Relaxed structures: HfSnO4

In HfSnO4 at 20 GPa, every O atom was replaced by S or Se. Each began in the structure of HfSnO4, and the atoms and the lattice relaxed at 20 GPa within its symmetry.

HfSnO4 (Pmn21), at 20 GPa, relaxed in PBE (VASP):
{"group": "Pmn2_1", "cell": {"a": 3.168, "b": 9.472, "c": 4.604}, "sites": [["Hf", "2a", 0, 0.8745, 0.501], ["O", "2a", 0, 0.0419, 0.7796], ["O", "2a", 0, 0.21, 0.225], ["O", "2a", 0, 0.5411, 0.7743], ["O", "2a", 0, 0.7087, 0.2212], ["Sn", "2a", 0, 0.376, 0.4989]]}

HfSnO4 (Pmn21), at 20 GPa, relaxed in revTPSS (VASP):
{"group": "Pmn2_1", "cell": {"a": 3.156, "b": 9.406, "c": 4.572}, "sites": [["Hf", "2a", 0, 0.8743, 0.5011], ["O", "2a", 0, 0.0462, 0.7713], ["O", "2a", 0, 0.2063, 0.2333], ["O", "2a", 0, 0.5452, 0.7667], ["O", "2a", 0, 0.7043, 0.2285], ["Sn", "2a", 0, 0.3763, 0.4992]]}

HfSnS4 (Pmn21), at 20 GPa, relaxed in PBE (VASP):
{"group": "Pmn2_1", "cell": {"a": 3.482, "b": 11.88, "c": 5.389}, "sites": [["Hf", "2a", 0, 0.8755, 0.4868], ["S", "2a", 0, 0.0585, 0.7078], ["S", "2a", 0, 0.1901, 0.2673], ["S", "2a", 0, 0.5537, 0.7429], ["S", "2a", 0, 0.6911, 0.2909], ["Sn", "2a", 0, 0.3701, 0.5044]]}

HfSnS4 (Pmn21), at 20 GPa, relaxed in revTPSS (VASP):
{"group": "Pmn2_1", "cell": {"a": 3.453, "b": 11.837, "c": 5.394}, "sites": [["Hf", "2a", 0, 0.8747, 0.486], ["S", "2a", 0, 0.0575, 0.7088], ["S", "2a", 0, 0.1901, 0.2685], ["S", "2a", 0, 0.5523, 0.7439], ["S", "2a", 0, 0.6903, 0.2907], ["Sn", "2a", 0, 0.3696, 0.5022]]}

HfSnSe4 (Pmn21), at 20 GPa, relaxed in PBE (VASP):
{"group": "Pmn2_1", "cell": {"a": 3.561, "b": 12.533, "c": 5.618}, "sites": [["Hf", "2a", 0, 0.8704, 0.4663], ["Se", "2a", 0, 0.0532, 0.693], ["Se", "2a", 0, 0.1803, 0.2689], ["Se", "2a", 0, 0.5447, 0.759], ["Se", "2a", 0, 0.6802, 0.32], ["Sn", "2a", 0, 0.358, 0.4929]]}

HfSnSe4 (Pmn21), at 20 GPa, relaxed in revTPSS (VASP):
{"group": "Pmn2_1", "cell": {"a": 3.519, "b": 12.492, "c": 5.594}, "sites": [["Hf", "2a", 0, 0.8692, 0.4652], ["Se", "2a", 0, 0.0511, 0.6961], ["Se", "2a", 0, 0.1803, 0.271], ["Se", "2a", 0, 0.5428, 0.7611], ["Se", "2a", 0, 0.6798, 0.3174], ["Sn", "2a", 0, 0.3576, 0.4892]]}
